Relaxed structures: GeSi3

One point defect at a time was put into GeSi3: Si vacancy (site 7 of 9); Si vacancy (site 9 of 9). The perfect cell has 36 atoms. Its lattice was held, and the atoms relaxed.

GeSi3 (P3m1), relaxed in PBEsol (GPAW):
{"group": "P3m1", "cell": {"a": 3.87, "c": 19.188}, "sites": [["Ge", "1a", 0, 0, 0.1874], ["Ge", "1a", 0, 0, 0.5208], ["Ge", "1c", "2/3", "1/3", 0.813], ["Si", "1a", 0, 0, 0.3134], ["Si", "1a", 0, 0, 0.6469], ["Si", "1a", 0, 0, 0.8566], ["Si", "1a", 0, 0, 0.9799], ["Si", "1c", "2/3", "1/3", 0.0206], ["Si", "1c", "2/3", "1/3", 0.1438], ["Si", "1c", "2/3", "1/3", 0.3538], ["Si", "1c", "2/3", "1/3", 0.4771], ["Si", "1c", "2/3", "1/3", 0.6869]]}

A neutral Si vacancy (site 7 of 9) in GeSi3 (P3m1), 36-atom cell, spin-polarized, relaxed in PBEsol (GPAW):
{"group": "P31m", "cell": {"a": 6.704, "c": 19.188}, "sites": [["Ge", "1a", 0, 0, 0.7857], ["Ge", "2b", "1/3", "2/3", 0.8129], ["Ge", "3c", 0, 0.6641, 0.1876], ["Ge", "3c", 0, 0.6723, 0.5274], ["Si", "1a", 0, 0, 0.0208], ["Si", "1a", 0, 0, 0.1444], ["Si", "1a", 0, 0, 0.3542], ["Si", "1a", 0, 0, 0.4779], ["Si", "2b", "1/3", "2/3", 0.016], ["Si", "2b", "1/3", "2/3", 0.1409], ["Si", "2b", "1/3", "2/3", 0.3581], ["Si", "2b", "1/3", "2/3", 0.4836], ["Si", "2b", "1/3", "2/3", 0.6877], ["Si", "3c", 0, 0.6641, 0.3151], ["Si", "3c", 0, 0.6721, 0.9754], ["Si", "3c", 0, 0.6819, 0.8507], ["Si", "3c", 0, 0.6888, 0.6545]]}

A neutral Si vacancy (site 9 of 9) in GeSi3 (P3m1), 36-atom cell, relaxed in PBEsol (GPAW):
{"group": "P31m", "cell": {"a": 6.704, "c": 19.188}, "sites": [["Ge", "1a", 0, 0, 0.1834], ["Ge", "1a", 0, 0, 0.5169], ["Ge", "2b", "1/3", "2/3", 0.1791], ["Ge", "2b", "1/3", "2/3", 0.5226], ["Ge", "3c", 0, 0.2851, 0.8193], ["Si", "1a", 0, 0, 0.3103], ["Si", "1a", 0, 0, 0.6433], ["Si", "1a", 0, 0, 0.9599], ["Si", "2b", "1/3", "2/3", 0.3071], ["Si", "2b", "1/3", "2/3", 0.6516], ["Si", "2b", "1/3", "2/3", 0.8496], ["Si", "2b", "1/3", "2/3", 0.9726], ["Si", "3c", 0, 0.3251, 0.6905], ["Si", "3c", 0, 0.327, 0.0103], ["Si", "3c", 0, 0.3285, 0.1352], ["Si", "3c", 0, 0.3358, 0.3501], ["Si", "3c", 0, 0.337, 0.4751]]}
